Relaxed structures: Na3PaF8

In Na3PaF8, one Na atom in 6 (site 1 of 2) was replaced by Sr, Cd or Ba. All runs used one cell of 24 atoms, in which the atoms and the lattice relaxed.

Na3PaF8 (I4/mmm), relaxed in PBEsol:
{"group": "I4/mmm", "cell": {"a": 5.453, "c": 10.87}, "sites": [["F", "16m", 0.233, 0.233, 0.117], ["Na", "2b", 0, 0, 0.5], ["Na", "4d", 0, 0.5, 0.25], ["Pa", "2a", 0, 0, 0]]}

Sr substituting for Na (site 1 of 2) in Na3PaF8 (I4/mmm), 1 in 6, spin-polarized, relaxed in PBEsol:
{"group": "Cmmm", "cell": {"a": 7.86, "b": 10.958, "c": 7.869}, "sites": [["F", "8n", 0, 0.1179, 0.2292], ["F", "8n", 0, 0.3812, 0.2625], ["F", "8p", 0.2376, 0.1187, 0], ["F", "8q", 0.2298, 0.3821, 0.5], ["Na", "2d", 0, 0, 0.5], ["Na", "8m", 0.25, 0.25, 0.2561], ["Pa", "2a", 0, 0, 0], ["Pa", "2c", 0, 0.5, 0.5], ["Sr", "2b", 0, 0.5, 0]]}

Cd substituting for Na (site 1 of 2) in Na3PaF8 (I4/mmm), 1 in 6, spin-polarized, relaxed in PBEsol:
{"group": "Cmmm", "cell": {"a": 7.736, "b": 10.934, "c": 7.737}, "sites": [["Cd", "2b", 0, 0.5, 0], ["F", "8n", 0, 0.1192, 0.2302], ["F", "8n", 0, 0.3848, 0.2539], ["F", "8p", 0.2468, 0.1154, 0], ["F", "8q", 0.23, 0.3811, 0.5], ["Na", "2d", 0, 0, 0.5], ["Na", "8m", 0.25, 0.25, 0.2491], ["Pa", "2a", 0, 0, 0], ["Pa", "2c", 0, 0.5, 0.5]]}

Ba substituting for Na (site 1 of 2) in Na3PaF8 (I4/mmm), 1 in 6, spin-polarized, relaxed in PBEsol:
{"group": "Cmmm", "cell": {"a": 8.024, "b": 10.947, "c": 8.041}, "sites": [["Ba", "2b", 0, 0.5, 0], ["F", "8n", 0, 0.1166, 0.2274], ["F", "8n", 0, 0.3774, 0.2727], ["F", "8p", 0.2273, 0.122, 0], ["F", "8q", 0.229, 0.3831, 0.5], ["Na", "2d", 0, 0, 0.5], ["Na", "8m", 0.25, 0.25, 0.2631], ["Pa", "2a", 0, 0, 0], ["Pa", "2c", 0, 0.5, 0.5]]}
